Relaxed structures: HfWSi

In HfWSi, one Si atom in 8 was replaced by Co, In or Bi. All runs used one cell of 24 atoms, in which the atoms and the lattice relaxed.

Co substituting for Si in HfWSi (Pnma), 1 in 8, relaxed in r2SCAN:
24
Lattice="0 -6.9993 0 6.8968 -3.4996 0.0009 0.001 3.4996 8.1613" pbc="T T T"
W 4.372 -6.124 0.482
W 4.356 -2.625 0.5
Si 1.755 -6.124 1.136
Si 1.786 -2.625 1.165
Hf 6.572 -7.849 1.374
Hf 6.572 -4.4 1.374
Hf 3.199 -4.42 2.742
Hf 3.199 -0.829 2.742
Co 5.226 -6.124 2.905
Si 5.21 -2.625 2.943
W 0.935 -2.625 3.606
W 0.888 0.875 3.582
W 5.98 -7.844 4.557
W 5.98 -4.405 4.557
Si 1.681 -4.378 5.219
Si 1.681 -0.871 5.219
Hf 3.74 -6.124 5.444
Hf 3.745 -2.625 5.433
Hf 0.293 -2.625 6.796
Hf 0.278 0.875 6.79
Si 5.127 -4.382 7.014
Si 5.127 -0.867 7.014
W 2.536 -4.378 7.674
W 2.536 -0.871 7.674

Co substituting for Si in HfWSi (Pnma), 1 in 8, relaxed in PBEsol:
24
Lattice="0 -6.9622 0 6.8629 -3.4811 0.0014 0.0017 3.4811 8.1262" pbc="T T T"
W 4.355 -6.092 0.49
W 4.335 -2.611 0.5
Si 1.743 -6.092 1.134
Si 1.774 -2.611 1.161
Hf 6.54 -7.81 1.364
Hf 6.54 -4.374 1.364
Hf 3.179 -4.397 2.731
Hf 3.179 -0.825 2.731
Co 5.201 -6.092 2.903
Si 5.179 -2.611 2.926
W 0.923 -2.611 3.587
W 0.882 0.87 3.566
W 5.949 -7.808 4.539
W 5.949 -4.376 4.539
Si 1.676 -4.355 5.198
Si 1.676 -0.867 5.198
Hf 3.726 -6.092 5.416
Hf 3.728 -2.611 5.407
Hf 0.294 -2.611 6.769
Hf 0.282 0.87 6.767
Si 5.106 -4.356 6.982
Si 5.106 -0.865 6.982
W 2.527 -4.354 7.638
W 2.527 -0.868 7.638

Co substituting for Si in HfWSi (Pnma), 1 in 8, relaxed in HSE06:
24
Lattice="0 -6.9955 0 6.8935 -3.4978 0.0035 0.0041 3.4978 8.162" pbc="T T T"
W 4.374 -6.121 0.492
W 4.354 -2.623 0.506
Si 1.761 -6.121 1.134
Si 1.789 -2.623 1.171
Hf 6.566 -7.852 1.384
Hf 6.566 -4.391 1.384
Hf 3.201 -4.414 2.746
Hf 3.201 -0.833 2.746
Co 5.223 -6.121 2.832
Si 5.215 -2.623 2.956
W 0.935 -2.623 3.613
W 0.893 0.874 3.585
W 5.978 -7.834 4.558
W 5.978 -4.408 4.558
Si 1.677 -4.375 5.221
Si 1.677 -0.872 5.221
Hf 3.749 -2.623 5.438
Hf 3.739 -6.121 5.459
Hf 0.295 -2.623 6.797
Hf 0.285 0.874 6.784
Si 5.123 -4.383 7.021
Si 5.123 -0.864 7.021
W 2.534 -4.378 7.678
W 2.534 -0.869 7.678

In substituting for Si in HfWSi (Pnma), 1 in 8, relaxed in r2SCAN:
24
Lattice="0 -7.0344 0 6.9646 -3.5172 0.0193 0.0229 3.5172 8.2444" pbc="T T T"
W 4.361 -6.155 0.415
W 4.396 -2.638 0.511
Si 1.751 -2.638 1.147
Si 1.81 -6.155 1.162
Hf 6.703 -7.956 1.337
Hf 6.703 -4.354 1.337
Hf 3.113 -4.337 2.752
Hf 3.113 -0.939 2.752
In 5.222 -6.155 2.981
Si 5.279 -2.638 2.991
W 0.949 0.879 3.63
W 0.973 -2.638 3.656
W 6.11 -7.991 4.699
W 6.11 -4.319 4.699
Si 1.735 -4.399 5.292
Si 1.735 -0.876 5.292
Hf 3.81 -2.638 5.518
Hf 3.778 -6.155 5.57
Hf 0.325 -2.638 6.852
Hf 0.303 0.879 6.864
Si 5.207 -4.409 7.107
Si 5.207 -0.867 7.107
W 2.579 -4.404 7.747
W 2.579 -0.872 7.747

In substituting for Si in HfWSi (Pnma), 1 in 8, relaxed in PBEsol:
24
Lattice="0 -6.9854 0 6.9373 -3.4927 0.0206 0.0244 3.4927 8.2124" pbc="T T T"
W 4.345 -6.112 0.42
W 4.377 -2.62 0.514
Si 1.741 -2.62 1.143
Si 1.802 -6.112 1.16
Hf 6.675 -7.9 1.331
Hf 6.675 -4.324 1.331
Hf 3.1 -4.307 2.743
Hf 3.1 -0.932 2.743
In 5.201 -6.112 2.97
Si 5.255 -2.62 2.976
W 0.966 -2.62 3.638
W 0.944 0.873 3.613
W 6.09 -7.935 4.684
W 6.09 -4.289 4.684
Si 1.732 -4.369 5.273
Si 1.732 -0.87 5.273
Hf 3.767 -6.112 5.546
Hf 3.796 -2.62 5.495
Hf 0.327 -2.62 6.828
Hf 0.305 0.873 6.843
Si 5.19 -4.379 7.079
Si 5.19 -0.86 7.079
W 2.571 -4.373 7.714
W 2.571 -0.866 7.714

In substituting for Si in HfWSi (Pnma), 1 in 8, relaxed in HSE06:
24
Lattice="0 -7.0303 0 6.9652 -3.5152 0.0182 0.0215 3.5152 8.2402" pbc="T T T"
W 4.359 -6.152 0.411
W 4.395 -2.636 0.506
Si 1.756 -2.636 1.147
Si 1.813 -6.152 1.163
Hf 6.701 -7.951 1.334
Hf 6.701 -4.352 1.334
Hf 3.113 -4.336 2.754
Hf 3.113 -0.936 2.754
In 5.227 -6.152 2.976
Si 5.282 -2.636 2.99
W 0.945 0.879 3.631
W 0.972 -2.636 3.656
W 6.109 -7.984 4.693
W 6.109 -4.319 4.693
Si 1.731 -4.397 5.289
Si 1.731 -0.876 5.289
Hf 3.811 -2.636 5.514
Hf 3.779 -6.152 5.563
Hf 0.325 -2.636 6.847
Hf 0.301 0.879 6.86
Si 5.203 -4.406 7.102
Si 5.203 -0.866 7.102
W 2.579 -4.401 7.745
W 2.579 -0.872 7.745

Bi substituting for Si in HfWSi (Pnma), 1 in 8, relaxed in r2SCAN:
24
Lattice="0 -7.1145 0 6.9594 -3.5572 0.0169 0.02 3.5572 8.2294" pbc="T T T"
W 4.356 -6.225 0.396
W 4.4 -2.668 0.497
Si 1.731 -2.668 1.127
Si 1.818 -6.225 1.162
Hf 6.721 -8.069 1.323
Hf 6.721 -4.381 1.323
Hf 3.083 -4.354 2.737
Hf 3.083 -0.982 2.737
Bi 5.206 -6.225 2.992
Si 5.271 -2.668 2.956
W 0.966 0.889 3.63
W 0.992 -2.668 3.655
W 6.105 -8.134 4.69
W 6.105 -4.316 4.69
Si 1.727 -4.447 5.294
Si 1.727 -0.889 5.294
Hf 3.799 -2.668 5.508
Hf 3.751 -6.225 5.591
Hf 0.322 -2.668 6.841
Hf 0.3 0.889 6.864
Si 5.208 -4.457 7.086
Si 5.208 -0.879 7.086
W 2.576 -4.452 7.739
W 2.576 -0.884 7.739

Bi substituting for Si in HfWSi (Pnma), 1 in 8, relaxed in PBEsol:
24
Lattice="0 -7.055 0 6.9382 -3.5275 0.0169 0.02 3.5275 8.202" pbc="T T T"
W 4.34 -6.173 0.4
W 4.383 -2.646 0.499
Si 1.724 -2.646 1.125
Si 1.812 -6.173 1.159
Hf 6.701 -8.001 1.316
Hf 6.701 -4.345 1.316
Hf 3.074 -4.32 2.729
Hf 3.074 -0.971 2.729
Si 5.252 -2.646 2.944
Bi 5.192 -6.173 2.982
W 0.989 -2.646 3.638
W 0.964 0.882 3.612
W 6.09 -8.067 4.679
W 6.09 -4.28 4.679
Si 1.722 -4.41 5.278
Si 1.722 -0.881 5.278
Hf 3.783 -2.646 5.489
Hf 3.742 -6.173 5.568
Hf 0.32 -2.646 6.818
Hf 0.299 0.882 6.846
Si 5.193 -4.42 7.061
Si 5.193 -0.871 7.061
W 2.569 -4.416 7.709
W 2.569 -0.875 7.709

Bi substituting for Si in HfWSi (Pnma), 1 in 8, relaxed in HSE06:
24
Lattice="0 -7.1082 0 6.9585 -3.5541 0.0159 0.0187 3.5541 8.2209" pbc="T T T"
W 4.356 -6.22 0.396
W 4.399 -2.666 0.494
Si 1.734 -2.666 1.126
Si 1.817 -6.22 1.162
Hf 6.716 -8.061 1.321
Hf 6.716 -4.379 1.321
Hf 3.085 -4.353 2.736
Hf 3.085 -0.978 2.736
Bi 5.209 -6.22 2.984
Si 5.272 -2.666 2.954
W 0.961 0.889 3.629
W 0.987 -2.666 3.653
W 6.101 -8.121 4.679
W 6.101 -4.319 4.679
Si 1.724 -4.443 5.288
Si 1.724 -0.889 5.288
Hf 3.802 -2.666 5.5
Hf 3.753 -6.22 5.578
Hf 0.325 -2.666 6.835
Hf 0.3 0.889 6.857
Si 5.204 -4.454 7.078
Si 5.204 -0.878 7.078
W 2.576 -4.447 7.733
W 2.576 -0.884 7.733
